Hexagonal CrTaSe2Te2 from first principles

The starting structure is that of MoSe2 (P6_3/mmc), with Mo replaced by equal parts of Cr and Ta and half of the Se replaced by Te in one ordered arrangement.

Method
The geometry is from rVV10 (420 eV cutoff) under symmetry constraints.

Computing times, on virtual CPUs of a shared Intel Xeon (Granite Rapids) server
Method | k-points | One run
rVV10 | 12×12×3 | 2 min on 2 CPUs
r2SCAN | 12×12×3 | 3.6 min on 1 CPU
One run is the wall time to compute the 6-atom cell from scratch, at fixed geometry with those k-points, plus any analysis of its bands, orbitals and charges, which differs between methods.

The density of states is a broadened average over interpolated bands, and can be 20% or more from the value at the Fermi level itself. Bulk CrTaSe2Te2 was computed with parallel spins. At its relaxed geometry under rVV10, the lower of two antiparallel starts ends about 115 meV per magnetic atom lower, so the moment, gap and stability given are not the ground state's. The geometry comes from the rVV10 functional, which tends to make lattice constants too large, by up to about 3%.

Structure
The crystal is hexagonal (P-6m2). Its primitive cell in POSCAR format:
CrTaSe2Te2
1.0
3.5748 0 0
-1.7874 3.0958 0
0 0 13.3754
Cr Se Te Ta
1 2 2 1
Direct
0.3333 0.6667 0
0.3333 0.6667 0.6246
0.3333 0.6667 0.3754
0.6667 0.3333 0.1301
0.6667 0.3333 0.8699
0.6667 0.3333 0.5

Properties
Method | Formation energy (eV/atom) | Spin moment per atom (μB) | Volume per atom (Å³) | Density of states at E_F (states/eV per atom)
rVV10 | −0.356 | 0.32 | 24.67 | 0.75

It has no band gap in rVV10, and the states at the Fermi level are mainly Ta d and Cr d.